Trigonal BiIn2FeO6 from first principles

The starting structure is a calculated one from the Alexandria database (agm004953663).

Structure relaxed by HSE06 in our DFT code. Also run on that structure: G0W0@HSE06 (VASP). Relaxed separately: r2SCAN (our DFT code).

Computing times, on virtual CPUs of a shared AMD EPYC server
Method | k-points | One run
HSE06 (our DFT code) | 3×3×3 | 95 s on 1 CPU
r2SCAN (our DFT code) | 5×5×5 | 84 s on 1 CPU
r2SCAN+rVV10 (our DFT code) | 5×5×5 | 49 s on 1 CPU
TASK (VASP) | 5×5×5 | not given
r2SCANh (our DFT code) | 3×3×3 | 2.3 min on 1 CPU
G0W0@HSE06 (VASP) | 3×3×3 | not given
evGW@r2SCAN (VASP) | 2×2×2 | not given
G0W0+BSE (VASP) | 6×6×6 | not given
PBEsol+DMFT (w2dynamics) | 8×8×8 | not given
One run is the wall time to compute the 10-atom cell from scratch, at fixed geometry with those k-points, plus any analysis of its bands, orbitals and charges, which differs between methods. Semilocal runs correct the energies, forces and stresses of HSE06 (our DFT code) and r2SCANh (our DFT code) for a coarse k-mesh, and a single run's time leaves them out. The time of a method with +BSE in its name includes its semilocal bands and screening, but not the run whose gap it borrows. DMFT's k-points and times are for primitive cells, which can have fewer atoms, and one run covers its bands and all the iterations of its loop.

The G0W0@HSE06 gap is rough, as its basis and k-mesh aren't fully converged. Spin-orbit coupling is left out of the properties listed below, though the crystal holds Bi. The HSE06 k-mesh is coarse, which can put its gap about 0.05 eV off. Bulk BiIn2FeO6 was computed with parallel spins. At its relaxed geometry under PBEsol, the lower of two antiparallel starts ends about 35 meV per magnetic atom lower, so the moment, gap and stability given are not the ground state's.

Property | HSE06 | G0W0@HSE06 | r2SCAN
Band gap (eV) | 2.66 | 3.38 | 1.28
Formation energy (eV/atom) | −1.427 | n/a | −1.562
Spin moment per atom (μB) | 0.50 | n/a | 0.50
Volume per atom (Å³) | 12.87 | n/a | 12.93

In Quantum ESPRESSO, PBEsol gives a band gap of 0.58 eV (while in our DFT code it gives 0.48 eV). evGW@r2SCAN tends to overestimate gaps. The self-consistent evGW@r2SCAN in the program VASP gives a band gap of 3.38 eV. LDA in the program GPAW disagrees on the band gap, giving 0.27 eV. PBEsol+SOC in the program VASP disagrees on the band gap, giving 0.37 eV. Dynamical mean-field theory (PBEsol+DMFT in w2dynamics; U = 7.2 eV and J = 0.82 eV on Fe d; a static U of 8 eV on O p) describes the paramagnet at 600 K. Such results depend on U and J, and a gap is typically 0.6 eV off. The paramagnet is an insulator, whose states are 31% Fe d just below the gap and 7% just above. It has a gap of about 3.1 eV and unscreened d moments of up to 4.7 μB. Excitons were added by the Bethe-Salpeter equation (G0W0+BSE, in VASP), on r2SCAN bands moved rigidly to the gap of G0W0@HSE06. In tests, such excitons' binding energies lay 10 to 90% above those of published calculations. The ions are held still. In a polar crystal their screening weakens the real binding, at times severalfold if it is well under 1 eV. In a magnet the binding energy is rough, and excitons that flip a spin are left out. The equation's k-mesh and limited bands can put its refractive index 5% off, or 10% near the absorption edge. Too narrow a borrowed gap puts the excitons too low by as much, and an index too high. In G0W0+BSE, the lowest direct exciton's binding energy is 0.51 eV, the lowest bright exciton's energy is 3.43 eV and the mean refractive index at 589 nm is 2.34. The binding energy counts from the smallest direct gap, and that exciton is bright.

At 0 K, PBEsol in our DFT code finds no imaginary vibration at the zone centre.

The crystal is trigonal (R3). Its primitive cell in extended XYZ format, in Å:
10
Lattice="2.7549 1.5905 4.8971 -2.7549 1.5905 4.8971 0 -3.1811 4.8971" pbc="T T T"
O 1.533 0.129 8.977
O -0.654 -1.392 8.977
O -0.878 1.263 8.977
O -1.816 0.104 6.656
O 0.999 1.521 6.656
O 0.818 -1.625 6.656
Fe 0 0 7.528
In 0 0 10.635
In 0 0 3.158
Bi 0 0 14.664